Relaxed structures: MnSb

Films of MnSb with (10-10) faces were cut to different thicknesses. Each has the bulk's composition, and bare surfaces. The in-plane lattice was held at the bulk's, and all atoms relaxed.

MnSb (P63/mmc), spin-polarized, relaxed in PBEsol (Quantum ESPRESSO):
{"group": "P6_3/mmc", "cell": {"a": 4.008, "c": 5.49}, "sites": [["Mn", "2a", 0, 0, 0], ["Sb", "2c", "1/3", "2/3", 0.25]]}

The (10-10) surface of MnSb (P63/mmc), 3.4 Å film, spin-polarized, relaxed in PBEsol (Quantum ESPRESSO):
4
Lattice="4.008 0 0 0 5.4912 0 0 0 15.2953" pbc="T T F"
Sb 0 1.373 6.61
Mn 2.004 0 7.648
Mn 2.004 2.746 7.648
Sb 0 4.118 8.685

The (10-10) surface of MnSb (P63/mmc), 6.9 Å film, spin-polarized, relaxed in PBEsol (Quantum ESPRESSO):
8
Lattice="4.008 0 0 0 5.4912 0 0 0 18.7382" pbc="T T F"
Sb 0 1.373 6.439
Mn 2.004 0.056 7.636
Mn 2.004 2.69 7.636
Sb 0 4.118 8.7
Sb 2.004 1.373 10.038
Mn 0 2.801 11.102
Mn 0 5.435 11.102
Sb 2.004 4.118 12.299

The (10-10) surface of MnSb (P63/mmc), 10.3 Å film, spin-polarized, relaxed in PBEsol (Quantum ESPRESSO):
12
Lattice="4.008 0 0 0 5.4912 0 0 0 22.1811" pbc="T T F"
Sb 0 1.373 6.45
Mn 2.004 0.047 7.621
Mn 2.004 2.698 7.621
Sb 0 4.118 8.73
Sb 2.004 1.373 9.965
Mn 0 0 11.091
Mn 0 2.746 11.091
Sb 2.004 4.118 12.216
Sb 0 1.373 13.451
Mn 2.004 2.793 14.56
Mn 2.004 5.444 14.56
Sb 0 4.118 15.731

The (10-10) surface of MnSb (P63/mmc), 13.8 Å film, spin-polarized, relaxed in PBEsol (Quantum ESPRESSO):
16
Lattice="4.008 0 0 0 5.4912 0 0 0 25.624" pbc="T T F"
Sb 0 1.373 6.427
Mn 2.004 0.049 7.612
Mn 2.004 2.696 7.612
Sb 0 4.118 8.716
Sb 2.004 1.373 9.951
Mn 0 2.752 11.074
Mn 0 5.485 11.074
Sb 2.004 4.118 12.232
Sb 0 1.373 13.392
Mn 2.004 0.006 14.55
Mn 2.004 2.739 14.55
Sb 0 4.118 15.673
Sb 2.004 1.373 16.908
Mn 0 2.795 18.012
Mn 0 5.442 18.012
Sb 2.004 4.118 19.197
